Relaxed structures: GeSb4Te7

One point defect at a time was put into GeSb4Te7: Sb vacancy (site 1 of 2); Te vacancy (site 1 of 4). The perfect cell has 36 atoms. Its lattice was held, and the atoms relaxed.

A neutral Sb vacancy (site 1 of 2) in GeSb4Te7 (P-3m1), 36-atom cell, relaxed in rev-vdW-DF2 (VASP):
{"group": "P31m", "cell": {"a": 7.455, "c": 23.65}, "sites": [["Ge", "3c", 0, 0.6659, 0.4982], ["Sb", "1a", 0, 0, 0.3363], ["Sb", "2b", "1/3", "2/3", 0.0911], ["Sb", "2b", "1/3", "2/3", 0.3393], ["Sb", "3c", 0, 0.3323, 0.6576], ["Sb", "3c", 0, 0.3407, 0.9215], ["Te", "1a", 0, 0, 0.5708], ["Te", "1a", 0, 0, 0.8481], ["Te", "2b", "1/3", "2/3", 0.5701], ["Te", "2b", "1/3", "2/3", 0.8444], ["Te", "3c", 0, 0.3274, 0.1559], ["Te", "3c", 0, 0.3349, 0.4262], ["Te", "3c", 0, 0.6659, 0.2651], ["Te", "3c", 0, 0.6666, 0.7314], ["Te", "3c", 0, 0.6761, 0.0011]]}

A neutral Te vacancy (site 1 of 4) in GeSb4Te7 (P-3m1), 36-atom cell, relaxed in rev-vdW-DF2 (VASP):
{"group": "P31m", "cell": {"a": 7.455, "c": 23.65}, "sites": [["Ge", "3c", 0, 0.3367, 0.4985], ["Sb", "1a", 0, 0, 0.6561], ["Sb", "1a", 0, 0, 0.922], ["Sb", "2b", "1/3", "2/3", 0.6555], ["Sb", "2b", "1/3", "2/3", 0.9164], ["Sb", "3c", 0, 0.6678, 0.3412], ["Sb", "3c", 0, 0.6869, 0.0868], ["Te", "1a", 0, 0, 0.4267], ["Te", "2b", "1/3", "2/3", 0.155], ["Te", "2b", "1/3", "2/3", 0.4277], ["Te", "3c", 0, 0.3286, 0.2685], ["Te", "3c", 0, 0.333, 0.7293], ["Te", "3c", 0, 0.34, 0.0029], ["Te", "3c", 0, 0.6661, 0.571], ["Te", "3c", 0, 0.6668, 0.8447]]}
